Relaxed structures: Sn4S2Se5Te

Superlattices of Sn4S2Se5Te and Hf4S2Se5Te were built with (0001) interfaces. Each has n planes of Sn and then n of Hf, and n was varied. Indices refer to the conventional cell of the ordered crystal (P3m1). Each stands free: its atoms and lattice relaxed, so the two kinds of layer share one in-plane lattice. The two pure crystals are given unstrained, in the same structure.

Sn4S2Se5Te (P3m1), relaxed in rev-vdW-DF2 (VASP):
{"group": "P3m1", "cell": {"a": 3.841, "c": 24.509}, "sites": [["S", "1c", "2/3", "1/3", 0.6914], ["S", "1c", "2/3", "1/3", 0.9311], ["Se", "1b", "1/3", "2/3", 0.0556], ["Se", "1b", "1/3", "2/3", 0.5768], ["Se", "1b", "1/3", "2/3", 0.8155], ["Se", "1c", "2/3", "1/3", 0.1739], ["Se", "1c", "2/3", "1/3", 0.4452], ["Sn", "1a", 0, 0, 0.2396], ["Sn", "1a", 0, 0, 0.5115], ["Sn", "1a", 0, 0, 0.7505], ["Sn", "1a", 0, 0, 0.9901], ["Te", "1b", "1/3", "2/3", 0.3189]]}

Hf2Sn2S2Se5Te (P3m1), 2 + 2 superlattice, relaxed in rev-vdW-DF2 (VASP):
{"group": "P3m1", "cell": {"a": 3.78, "c": 24.677}, "sites": [["Hf", "1b", "1/3", "2/3", 0.2396], ["Hf", "1b", "1/3", "2/3", 0.9923], ["S", "1c", "2/3", "1/3", 0.6904], ["S", "1c", "2/3", "1/3", 0.9378], ["Se", "1a", 0, 0, 0.0567], ["Se", "1a", 0, 0, 0.5736], ["Se", "1a", 0, 0, 0.8154], ["Se", "1c", "2/3", "1/3", 0.1783], ["Se", "1c", "2/3", "1/3", 0.4417], ["Sn", "1b", "1/3", "2/3", 0.508], ["Sn", "1b", "1/3", "2/3", 0.7499], ["Te", "1a", 0, 0, 0.3163]]}

Hf2Sn2S2Se5Te (P3m1), 4 + 4 superlattice, relaxed in r2SCAN+D3(BJ) (VASP):
{"group": "P3m1", "cell": {"a": 3.772, "c": 49.853}, "sites": [["Hf", "1b", "1/3", "2/3", 0.4974], ["Hf", "1b", "1/3", "2/3", 0.6208], ["Hf", "1b", "1/3", "2/3", 0.7541], ["Hf", "1b", "1/3", "2/3", 0.8732], ["S", "1c", "2/3", "1/3", 0.348], ["S", "1c", "2/3", "1/3", 0.4706], ["S", "1c", "2/3", "1/3", 0.8463], ["S", "1c", "2/3", "1/3", 0.9648], ["Se", "1a", 0, 0, 0.0254], ["Se", "1a", 0, 0, 0.2873], ["Se", "1a", 0, 0, 0.4085], ["Se", "1a", 0, 0, 0.5289], ["Se", "1a", 0, 0, 0.785], ["Se", "1a", 0, 0, 0.9045], ["Se", "1c", "2/3", "1/3", 0.0873], ["Se", "1c", "2/3", "1/3", 0.2233], ["Se", "1c", "2/3", "1/3", 0.5909], ["Se", "1c", "2/3", "1/3", 0.7231], ["Sn", "1b", "1/3", "2/3", 0.1193], ["Sn", "1b", "1/3", "2/3", 0.2555], ["Sn", "1b", "1/3", "2/3", 0.3767], ["Sn", "1b", "1/3", "2/3", 0.9935], ["Te", "1a", 0, 0, 0.1575], ["Te", "1a", 0, 0, 0.6583]]}

Hf2Sn2S2Se5Te (P3m1), 4 + 4 superlattice, relaxed in rev-vdW-DF2 (VASP):
{"group": "P3m1", "cell": {"a": 3.778, "c": 49.411}, "sites": [["Hf", "1b", "1/3", "2/3", 0.4975], ["Hf", "1b", "1/3", "2/3", 0.621], ["Hf", "1b", "1/3", "2/3", 0.754], ["Hf", "1b", "1/3", "2/3", 0.8731], ["S", "1c", "2/3", "1/3", 0.3467], ["S", "1c", "2/3", "1/3", 0.4703], ["S", "1c", "2/3", "1/3", 0.8458], ["S", "1c", "2/3", "1/3", 0.964], ["Se", "1a", 0, 0, 0.0266], ["Se", "1a", 0, 0, 0.288], ["Se", "1a", 0, 0, 0.4092], ["Se", "1a", 0, 0, 0.5297], ["Se", "1a", 0, 0, 0.7856], ["Se", "1a", 0, 0, 0.9052], ["Se", "1c", "2/3", "1/3", 0.0861], ["Se", "1c", "2/3", "1/3", 0.2218], ["Se", "1c", "2/3", "1/3", 0.5904], ["Se", "1c", "2/3", "1/3", 0.7223], ["Sn", "1b", "1/3", "2/3", 0.1191], ["Sn", "1b", "1/3", "2/3", 0.2552], ["Sn", "1b", "1/3", "2/3", 0.3764], ["Sn", "1b", "1/3", "2/3", 0.9936], ["Te", "1a", 0, 0, 0.1592], ["Te", "1a", 0, 0, 0.6592]]}

Hf4S2Se5Te (P3m1), relaxed in rev-vdW-DF2 (VASP):
{"group": "P3m1", "cell": {"a": 3.718, "c": 24.71}, "sites": [["Hf", "1a", 0, 0, 0.2399], ["Hf", "1a", 0, 0, 0.5087], ["Hf", "1a", 0, 0, 0.7492], ["Hf", "1a", 0, 0, 0.9908], ["S", "1c", "2/3", "1/3", 0.6934], ["S", "1c", "2/3", "1/3", 0.9351], ["Se", "1b", "1/3", "2/3", 0.0562], ["Se", "1b", "1/3", "2/3", 0.5729], ["Se", "1b", "1/3", "2/3", 0.8145], ["Se", "1c", "2/3", "1/3", 0.1773], ["Se", "1c", "2/3", "1/3", 0.4442], ["Te", "1b", "1/3", "2/3", 0.3177]]}
